Relaxed structures: Nb5Ge

In Nb5Ge, every Nb atom was replaced by Ti or V. Each began in the structure of Nb5Ge, and the atoms and the lattice relaxed within its symmetry.

Nb5Ge (Cmmm), relaxed in LDA (VASP):
{"group": "Cmmm", "cell": {"a": 4.357, "b": 13.479, "c": 3.403}, "sites": [["Ge", "2c", 0, 0.5, 0.5], ["Nb", "2a", 0, 0, 0], ["Nb", "4i", 0, 0.3326, 0], ["Nb", "4j", 0, 0.1604, 0.5]]}

V5Ge (Cmmm), relaxed in LDA (VASP):
{"group": "Cmmm", "cell": {"a": 4.081, "b": 12.14, "c": 3.071}, "sites": [["Ge", "2c", 0, 0.5, 0.5], ["V", "2a", 0, 0, 0], ["V", "4i", 0, 0.3258, 0], ["V", "4j", 0, 0.1613, 0.5]]}

V5Ge (Cmmm), held on the lattice of Nb5Ge, relaxed in r2SCAN (our DFT code):
{"group": "Cmmm", "cell": {"a": 4.427, "b": 13.628, "c": 3.474}, "sites": [["Ge", "2c", 0, 0.5, 0.5], ["V", "2a", 0, 0, 0], ["V", "4i", 0, 0.3249, 0], ["V", "4j", 0, 0.1619, 0.5]]}

V5Ge (Cmmm), held on the lattice of Nb5Ge, relaxed in PBEsol (our DFT code):
{"group": "Cmmm", "cell": {"a": 4.395, "b": 13.548, "c": 3.428}, "sites": [["Ge", "2c", 0, 0.5, 0.5], ["V", "2a", 0, 0, 0], ["V", "4i", 0, 0.3228, 0], ["V", "4j", 0, 0.1633, 0.5]]}
